Relaxed structures: TaNb2V3N6

A uniaxial stress strained TaNb2V3N6 along [010]. Positive strain is tensile. Indices refer to the conventional cell of the ordered crystal (Pm). The atoms and the rest of the lattice relaxed, so that the only stress is the imposed one.

TaNb2V3N6 (Pm), -1% uniaxial strain along [010], relaxed in PBEsol (VASP):
{"group": "Pm", "cell": {"a": 5.636, "b": 2.816, "c": 7.383, "beta": 102.56}, "sites": [["N", "1a", 0.2259, 0, 0.8952], ["N", "1a", 0.5484, 0, 0.2198], ["N", "1a", 0.8953, 0, 0.5494], ["N", "1b", 0.2164, 0.5, 0.3863], ["N", "1b", 0.5467, 0.5, 0.7168], ["N", "1b", 0.8985, 0.5, 0.0663], ["Nb", "1a", 0.6082, 0, 0.9478], ["Nb", "1b", 0.9518, 0.5, 0.779], ["Ta", "1b", 0.6061, 0.5, 0.441], ["V", "1a", 0.2758, 0, 0.6061], ["V", "1a", 0.9529, 0, 0.2785], ["V", "1b", 0.2741, 0.5, 0.1138]]}

TaNb2V3N6 (Pm), -2% uniaxial strain along [010], relaxed in PBEsol (VASP):
{"group": "Pm", "cell": {"a": 5.651, "b": 2.787, "c": 7.398, "beta": 102.66}, "sites": [["N", "1a", 0.2265, 0, 0.8957], ["N", "1a", 0.548, 0, 0.2193], ["N", "1a", 0.8957, 0, 0.5492], ["N", "1b", 0.2166, 0.5, 0.3863], ["N", "1b", 0.5465, 0.5, 0.7164], ["N", "1b", 0.899, 0.5, 0.0665], ["Nb", "1a", 0.608, 0, 0.9479], ["Nb", "1b", 0.9514, 0.5, 0.7791], ["Ta", "1b", 0.606, 0.5, 0.4412], ["V", "1a", 0.2757, 0, 0.6061], ["V", "1a", 0.9528, 0, 0.2785], ["V", "1b", 0.2741, 0.5, 0.1138]]}

TaNb2V3N6 (Pm), -3% uniaxial strain along [010], relaxed in PBEsol (VASP):
{"group": "Pm", "cell": {"a": 5.665, "b": 2.759, "c": 7.413, "beta": 102.74}, "sites": [["N", "1a", 0.227, 0, 0.8961], ["N", "1a", 0.5476, 0, 0.2187], ["N", "1a", 0.8961, 0, 0.549], ["N", "1b", 0.2167, 0.5, 0.3863], ["N", "1b", 0.5462, 0.5, 0.716], ["N", "1b", 0.8995, 0.5, 0.0668], ["Nb", "1a", 0.6078, 0, 0.948], ["Nb", "1b", 0.951, 0.5, 0.7792], ["Ta", "1b", 0.6058, 0.5, 0.4413], ["V", "1a", 0.2755, 0, 0.6061], ["V", "1a", 0.9526, 0, 0.2786], ["V", "1b", 0.274, 0.5, 0.1139]]}

TaNb2V3N6 (Pm), -3% uniaxial strain along [010], other dimensions held, relaxed in PBEsol (VASP):
{"group": "Pm", "cell": {"a": 5.62, "b": 2.759, "c": 7.367, "beta": 102.45}, "sites": [["N", "1a", 0.2268, 0, 0.896], ["N", "1a", 0.5479, 0, 0.2189], ["N", "1a", 0.8963, 0, 0.5488], ["N", "1b", 0.2163, 0.5, 0.3863], ["N", "1b", 0.546, 0.5, 0.7162], ["N", "1b", 0.8995, 0.5, 0.0668], ["Nb", "1a", 0.608, 0, 0.9479], ["Nb", "1b", 0.9512, 0.5, 0.7791], ["Ta", "1b", 0.606, 0.5, 0.4412], ["V", "1a", 0.2754, 0, 0.6063], ["V", "1a", 0.9525, 0, 0.2785], ["V", "1b", 0.274, 0.5, 0.114]]}
